Relaxed structures: Cu3P

One point defect at a time was put into Cu3P: Cu-on-P antisite; Cu vacancy (next to 9 Cu and 3 P); Cu vacancy (next to 3 P). The perfect cell has 24 atoms. Its lattice was held, and the atoms relaxed.

Cu3P (P-3c1), relaxed in PBE (VASP):
{"group": "P-3c1", "cell": {"a": 6.996, "c": 7.208}, "sites": [["Cu", "2a", 0, 0, 0.25], ["Cu", "4d", "1/3", "2/3", 0.1753], ["Cu", "12g", 0.066, 0.375, 0.4243], ["P", "6f", 0, 0.3366, 0.75]]}

A neutral Cu-on-P antisite in Cu3P (P-3c1), 24-atom cell, relaxed in PBE (VASP):
24
Lattice="6.9957 0 0 -3.4978 6.0584 0 0 0 7.2077" pbc="T T T"
Cu 2.528 0.4 0.577
Cu 5.38 2.044 0.577
Cu 2.435 3.855 0.682
Cu 0.06 0.016 1.301
Cu -0.051 3.994 1.292
P 1.171 2.031 1.831
P 4.647 4.034 1.831
Cu 1.169 6.044 1.854
Cu 3.473 2.054 2.381
Cu -0.837 1.812 3.039
Cu -1.158 5.667 3.039
Cu 2.186 4.292 3.19
Cu 4.421 0.412 4.238
Cu 1.606 1.942 4.193
Cu 4.508 3.615 4.193
Cu 0.024 4.034 4.886
Cu 3.486 6.033 4.882
P 2.335 0.007 5.434
P 5.817 2.016 5.434
P 2.341 4.018 5.485
Cu 3.474 2.055 6.074
Cu 0.811 2.102 6.677
Cu -2.231 4.384 6.678
Cu 1.308 5.804 6.65

A neutral Cu vacancy (next to 9 Cu and 3 P) in Cu3P (P-3c1), 24-atom cell, relaxed in PBE (VASP):
{"group": "P3", "cell": {"a": 6.996, "c": 7.208}, "sites": [["Cu", "1a", 0, 0, 0.3131], ["Cu", "1a", 0, 0, 0.7837], ["Cu", "1b", "1/3", "2/3", 0.6985], ["Cu", "1c", "2/3", "1/3", 0.3148], ["Cu", "1c", "2/3", "1/3", 0.7759], ["Cu", "3d", 0.0299, 0.6651, 0.9135], ["Cu", "3d", 0.0964, 0.4304, 0.424], ["Cu", "3d", 0.3307, 0.2557, 0.5524], ["Cu", "3d", 0.3319, 0.0265, 0.0926], ["P", "3d", 0.005, 0.338, 0.7603], ["P", "3d", 0.0126, 0.6665, 0.2367]]}

A neutral Cu vacancy (next to 3 P) in Cu3P (P-3c1), 24-atom cell, relaxed in PBE (VASP):
{"group": "P321", "cell": {"a": 6.996, "c": 7.208}, "sites": [["Cu", "1b", 0, 0, 0.5], ["Cu", "2d", "1/3", "2/3", 0.4269], ["Cu", "2d", "1/3", "2/3", 0.9222], ["Cu", "6g", 0.0596, 0.6943, 0.6752], ["Cu", "6g", 0.0614, 0.3769, 0.169], ["P", "3e", 0, 0.6727, 0], ["P", "3f", 0, 0.3365, 0.5]]}
